Relaxed structures: PbGeSi14

Biaxial strain was applied to PbGeSi14 in the (100) plane. Positive strain is tensile. The atoms and the rest of the lattice relaxed, so that the only stress is the imposed one.

PbGeSi14 (P-42m), -2% biaxial strain in the (100) plane, relaxed in PBEsol (VASP):
{"group": "P222", "cell": {"a": 5.416, "b": 5.62, "c": 10.842}, "sites": [["Ge", "1a", 0, 0, 0], ["Pb", "1d", 0, 0, 0.5], ["Si", "1e", 0.5, 0.5, 0], ["Si", "1h", 0.5, 0.5, 0.5], ["Si", "2r", 0.5, 0, 0.2449], ["Si", "2s", 0, 0.5, 0.2442], ["Si", "4u", 0.2501, 0.2498, 0.8764], ["Si", "4u", 0.2681, 0.2683, 0.364]]}

PbGeSi14 (P-42m), -1% biaxial strain in the (100) plane, relaxed in PBEsol (VASP):
{"group": "P222", "cell": {"a": 5.471, "b": 5.575, "c": 10.952}, "sites": [["Ge", "1a", 0, 0, 0], ["Pb", "1d", 0, 0, 0.5], ["Si", "1e", 0.5, 0.5, 0], ["Si", "1h", 0.5, 0.5, 0.5], ["Si", "2r", 0.5, 0, 0.2448], ["Si", "2s", 0, 0.5, 0.2444], ["Si", "4u", 0.25, 0.2499, 0.8764], ["Si", "4u", 0.2681, 0.2682, 0.3642]]}

PbGeSi14 (P-42m), +1% biaxial strain in the (100) plane, relaxed in PBEsol (VASP):
{"group": "P222", "cell": {"a": 5.48, "b": 5.581, "c": 11.173}, "sites": [["Ge", "1a", 0, 0, 0], ["Pb", "1d", 0, 0, 0.5], ["Si", "1e", 0.5, 0.5, 0], ["Si", "1h", 0.5, 0.5, 0.5], ["Si", "2r", 0.5, 0, 0.2449], ["Si", "2s", 0, 0.5, 0.2445], ["Si", "4u", 0.2499, 0.2499, 0.1236], ["Si", "4u", 0.268, 0.2681, 0.6357]]}

PbGeSi14 (P-42m), +2% biaxial strain in the (100) plane, relaxed in PBEsol (VASP):
{"group": "P222", "cell": {"a": 5.433, "b": 5.637, "c": 11.284}, "sites": [["Ge", "1a", 0, 0, 0], ["Pb", "1d", 0, 0, 0.5], ["Si", "1e", 0.5, 0.5, 0], ["Si", "1h", 0.5, 0.5, 0.5], ["Si", "2r", 0.5, 0, 0.245], ["Si", "2s", 0, 0.5, 0.2444], ["Si", "4u", 0.25, 0.2498, 0.1236], ["Si", "4u", 0.2679, 0.2681, 0.6356]]}

PbGeSi14 (P-42m), +2% biaxial strain in the (100) plane, other dimensions held, relaxed in PBEsol (VASP):
{"group": "P222", "cell": {"a": 5.526, "b": 5.637, "c": 11.284}, "sites": [["Ge", "1a", 0, 0, 0], ["Pb", "1d", 0, 0, 0.5], ["Si", "1e", 0.5, 0.5, 0], ["Si", "1h", 0.5, 0.5, 0.5], ["Si", "2r", 0.5, 0, 0.2449], ["Si", "2s", 0, 0.5, 0.2445], ["Si", "4u", 0.2499, 0.2499, 0.1236], ["Si", "4u", 0.2677, 0.2679, 0.6355]]}
